Computed properties of CoMn7B4 (Amm2)

This crystal was modelled from CoNi7B4 (Amm2; itself made from Ni2B by substitution) by replacing Ni by Mn.

Method
The geometry is from PBEsol (VASP, 520 eV cutoff) under symmetry constraints. Values from the machine-learned potential PET-OMat-S follow a separate relaxation.

Computing times, on virtual CPUs of a shared AMD EPYC server
Method | k-points | One run
PBEsol (VASP) | 5×9×9 | not given
r2SCAN (VASP) | 5×9×9 | not given
PET-OMat-S | n/a | under 1 s on 1 CPU
PBEsol+DMFT (w2dynamics) | 10×10×6 | 19 min on 16 CPUs
One run is the wall time to compute the 12-atom cell from scratch, at fixed geometry with those k-points, plus any analysis of its bands, orbitals and charges, which differs between methods. DMFT's k-points and times are for primitive cells, which can have fewer atoms, and one run covers its bands and all the iterations of its loop.

The formation energy's elemental references include antiferromagnetic fcc Mn. Bulk CoMn7B4 was computed with parallel spins. At its relaxed geometry under PBEsol, one antiparallel start ends within 15 meV per magnetic atom, so the true order is left open.

Structure
{"space_group": "Amm2 (No. 38)", "abc_angstrom": [7.036, 4.093, 7.103], "angles": [90, 90, 90], "sites": [["B", "8f", 0.2524, 0.2446, 0.0005], ["Co", "2b", 0.5, 0, 0.0867], ["Mn", "2b", 0.5, 0, 0.4103], ["Mn", "4c", 0.3384, 0, 0.7473], ["Mn", "2a", 0, 0, 0.9109], ["Mn", "4c", 0.1585, 0, 0.2527], ["Mn", "2a", 0, 0, 0.5903]]}

Properties
Property | Method and value
Formation energy (eV/atom) | PET-OMat-S gives −0.396
Volume per atom (Å³) | PET-OMat-S gives 8.82
Bulk modulus (GPa) | PET-OMat-S gives 219

Dynamical mean-field theory (PBEsol+DMFT in w2dynamics; U = 7.3 eV and J = 0.88 eV on Co d; U = 6 eV and J = 0.76 eV on Mn d) describes the paramagnet at 600 K. Such results depend on U and J. The paramagnet is a Fermi liquid. It has a mass enhancement of 1.7 and unscreened d moments of up to 0.9 μB.

Stability
At 0 K, PET-OMat-S finds no imaginary vibration in a supercell of 48 atoms.